Ni4AgAl5 (P4/mmm)

The starting structure is a calculated one from the Alexandria database (agm003643241).

How was it computed?
The geometry is from r2SCAN (our DFT code, 500 eV cutoff) under symmetry constraints. Values from the hybrid HSE06 (our DFT code) and PBEsol (our DFT code) follow a separate relaxation.

Computing times, on virtual CPUs of a shared AMD EPYC server
Method | k-points | One run
r2SCAN (our DFT code) | 12×12×2 | 62 s on 1 CPU
PBEsol (our DFT code) | 12×12×2 | 38 s on 1 CPU
r2SCAN+rVV10 (our DFT code) | 12×12×2 | 34 s on 1 CPU
OFR2 (VASP) | 12×12×2 | not given
HSE03 (our DFT code) | 11×11×2 | 43 s on 4 CPUs
HSE06 (our DFT code) | 11×11×2 | 45 s on 4 CPUs
One run is the wall time to compute the 10-atom cell from scratch, at fixed geometry with those k-points, plus any analysis of its bands, orbitals and charges, which differs between methods.

The properties listed below are for a state with no moment on Ni. The resistivity is only the part that phonons cause in a perfect, ordered crystal, by the Boltzmann equation with harmonic phonons and no thermal expansion. In tests, half of 74 compounds measured 1.1 to 2 times r2SCAN's value, or 1.2 to 2.1 times PBEsol's, in part from their defects. A quarter measured more, carbides often several times as much, and a few about a third less than was computed. The mean over directions is the inverse of the mean conductivity, and is near a polycrystal's value. HSE06 tends to make a metal's bands too wide and its moments too large, so a GGA is often nearer to measurement.

Where are the atoms?
The crystal is tetragonal, P4/mmm (No. 123), with a = 2.860 Å, c = 15.424 Å. Its sites are Al 1d (1/2, 1/2, 1/2), 2h (1/2, 1/2, 0.1282), 2h (1/2, 1/2, 0.3137); Ni 2g (0, 0, 0.2192), 2g (0, 0, 0.4069); Ag 1a (0, 0, 0).

What does the calculation predict?
Property | r2SCAN | HSE06 | PBEsol
Formation energy (eV/atom) | −0.546 | −0.594 | −0.556
Volume per atom (Å³) | 12.62 | 12.66 | 12.55
Resistivity from phonons at 300 K (mean over directions), in μΩ cm | 7.28 | n/a | 7.25
Bulk modulus (GPa) | n/a | n/a | 154

It has no band gap in r2SCAN. It has none in HSE03 or HSE06 either. The force field EAM has no result, as it relaxes the parent to another structure.

What is known of its stability?
At 0 K, r2SCAN finds no imaginary vibration in a supercell of 500 atoms.